Crystal record: CaLaPd4As4 (C2/m)

This crystal was built from SrLaPd4As4 (C2/m; itself made from SrPd2As2 by substitution) by replacing Sr by Ca.

Method
VASP relaxed the cell in PBEsol, with PBE PAW potentials (Ca_sv, As, Pd, La), a 520 eV cutoff, Gaussian smearing of 0.1 eV. A copy was also relaxed with the machine-learned potential SevenNet-l3i5.

Computing times, on virtual CPUs of a shared server
Method | k-points | One run
PBEsol (VASP) | 8×8×4 | 3.1 min on 6 CPUs
SevenNet-l3i5 | n/a | under 1 s on 1 CPU
One run is the wall time to compute the 10-atom cell from scratch, at fixed geometry with those k-points, plus any analysis of its bands, orbitals and charges, which differs between methods.

The density of states is a broadened average over interpolated bands, and can be 20% or more from the value at the Fermi level itself. The k-mesh alone can make changes of about 3% in the density of states, so its trend here is hardly resolved.

Properties
Formation energy (eV/atom): PBEsol gives −0.850, SevenNet-l3i5 gives −0.839
Volume per atom (Å³): PBEsol gives 18.82, SevenNet-l3i5 gives 19.73
Bulk modulus (GPa): SevenNet-l3i5 gives 94
Density of states at E_F (states/eV per atom): PBEsol gives 0.38

It has no band gap in PBEsol, and the states at the Fermi level are mainly Pd d and As p.

Stability
At 0 K, SevenNet-l3i5 finds no imaginary vibration in a supercell of 80 atoms.

Structure
The crystal is monoclinic, C2/m (No. 12), with a = 11.129 Å, b = 4.285 Å, c = 8.554 Å, β = 112.6°. Its sites are As 4i (0.6202, 0, 0.310), 4i (0.3780, 0, 0.188); Ca 2c (0, 0, 1/2); Pd 4i (0.7513, 0, 0.128), 4i (0.2502, 0, 0.376); La 2a (0, 0, 0).